Relaxed structures: MnCoGe

A uniaxial stress strained MnCoGe along [11-20]. Positive strain is tensile. The atoms and the rest of the lattice relaxed, so that the only stress is the imposed one.

MnCoGe (P63/mmc), spin-polarized, relaxed in vdW-DF-cx (VASP):
{"group": "P6_3/mmc", "cell": {"a": 4.028, "c": 5.021}, "sites": [["Co", "2c", "1/3", "2/3", 0.25], ["Ge", "2d", "1/3", "2/3", 0.75], ["Mn", "2a", 0, 0, 0]]}

MnCoGe (P63/mmc), spin-polarized, relaxed in HSE03 (our DFT code):
{"group": "P6_3/mmc", "cell": {"a": 4.114, "c": 5.462}, "sites": [["Co", "2c", "1/3", "2/3", 0.25], ["Ge", "2d", "1/3", "2/3", 0.75], ["Mn", "2a", 0, 0, 0]]}

MnCoGe (P63/mmc), -3% uniaxial strain along [11-20], spin-polarized, relaxed in r2SCAN (our DFT code):
{"group": "Cmcm", "cell": {"a": 3.946, "b": 7.154, "c": 5.352}, "sites": [["Co", "4c", 0, 0.334, 0.25], ["Ge", "4c", 0, 0.336, 0.75], ["Mn", "4a", 0, 0, 0]]}

MnCoGe (P63/mmc), -3% uniaxial strain along [11-20], spin-polarized, relaxed in PBEsol (our DFT code):
{"group": "Cmcm", "cell": {"a": 3.899, "b": 7.075, "c": 5.038}, "sites": [["Co", "4c", 0, 0.3335, 0.25], ["Ge", "4c", 0, 0.3369, 0.75], ["Mn", "4a", 0, 0, 0]]}

MnCoGe (P63/mmc), -1.5% uniaxial strain along [11-20], spin-polarized, relaxed in r2SCAN (our DFT code):
{"group": "Cmcm", "cell": {"a": 4.007, "b": 7.097, "c": 5.338}, "sites": [["Co", "4c", 0, 0.3336, 0.25], ["Ge", "4c", 0, 0.3347, 0.75], ["Mn", "4a", 0, 0, 0]]}

MnCoGe (P63/mmc), +1.5% uniaxial strain along [11-20], spin-polarized, relaxed in r2SCAN (our DFT code):
{"group": "Cmcm", "cell": {"a": 4.129, "b": 7.002, "c": 5.311}, "sites": [["Co", "4c", 0, 0.3332, 0.75], ["Ge", "4c", 0, 0.3321, 0.25], ["Mn", "4a", 0, 0, 0]]}

MnCoGe (P63/mmc), +1.5% uniaxial strain along [11-20], spin-polarized, relaxed in PBEsol (our DFT code):
{"group": "Cmcm", "cell": {"a": 4.08, "b": 6.916, "c": 5.007}, "sites": [["Co", "4c", 0, 0.3334, 0.75], ["Ge", "4c", 0, 0.3317, 0.25], ["Mn", "4a", 0, 0, 0]]}

MnCoGe (P63/mmc), +3% uniaxial strain along [11-20], spin-polarized, relaxed in r2SCAN (our DFT code):
{"group": "Cmcm", "cell": {"a": 4.19, "b": 6.963, "c": 5.298}, "sites": [["Co", "4c", 0, 0.3332, 0.75], ["Ge", "4c", 0, 0.3309, 0.25], ["Mn", "4a", 0, 0, 0]]}

MnCoGe (P63/mmc), +3% uniaxial strain along [11-20], spin-polarized, relaxed in PBEsol (our DFT code):
{"group": "Cmcm", "cell": {"a": 4.14, "b": 6.877, "c": 4.996}, "sites": [["Co", "4c", 0, 0.3336, 0.75], ["Ge", "4c", 0, 0.3302, 0.25], ["Mn", "4a", 0, 0, 0]]}

MnCoGe (P63/mmc), +3% uniaxial strain along [11-20], spin-polarized, relaxed in vdW-DF-cx (VASP):
{"group": "Cmcm", "cell": {"a": 4.148, "b": 6.89, "c": 5.001}, "sites": [["Co", "4c", 0, 0.3335, 0.75], ["Ge", "4c", 0, 0.3302, 0.25], ["Mn", "4a", 0, 0, 0]]}

MnCoGe (P63/mmc), +3% uniaxial strain along [11-20], spin-polarized, relaxed in HSE06 (our DFT code):
{"group": "Cmcm", "cell": {"a": 4.233, "b": 7.044, "c": 5.435}, "sites": [["Co", "4c", 0, 0.3323, 0.75], ["Ge", "4c", 0, 0.3313, 0.25], ["Mn", "4a", 0, 0, 0]]}

MnCoGe (P63/mmc), +3% uniaxial strain along [11-20], spin-polarized, relaxed in HSE03 (our DFT code):
{"group": "Cmcm", "cell": {"a": 4.238, "b": 7.052, "c": 5.443}, "sites": [["Co", "4c", 0, 0.3321, 0.75], ["Ge", "4c", 0, 0.3314, 0.25], ["Mn", "4a", 0, 0, 0]]}

MnCoGe (P63/mmc), +3% uniaxial strain along [11-20], spin-polarized, relaxed in LDA (CP2K):
{"group": "Cmcm", "cell": {"a": 4.096, "b": 6.803, "c": 4.961}, "sites": [["Co", "4c", 0, 0.3337, 0.75], ["Ge", "4c", 0, 0.33, 0.25], ["Mn", "4a", 0, 0, 0]]}

MnCoGe (P63/mmc), +3% uniaxial strain along [11-20], other dimensions held, spin-polarized, relaxed in r2SCAN (our DFT code):
{"group": "Cmcm", "cell": {"a": 4.19, "b": 7.047, "c": 5.324}, "sites": [["Co", "4c", 0, 0.3334, 0.75], ["Ge", "4c", 0, 0.3315, 0.25], ["Mn", "4a", 0, 0, 0]]}

MnCoGe (P63/mmc), +3% uniaxial strain along [11-20], other dimensions held, spin-polarized, relaxed in PBEsol (our DFT code):
{"group": "Cmcm", "cell": {"a": 4.14, "b": 6.962, "c": 5.017}, "sites": [["Co", "4c", 0, 0.3336, 0.75], ["Ge", "4c", 0, 0.331, 0.25], ["Mn", "4a", 0, 0, 0]]}
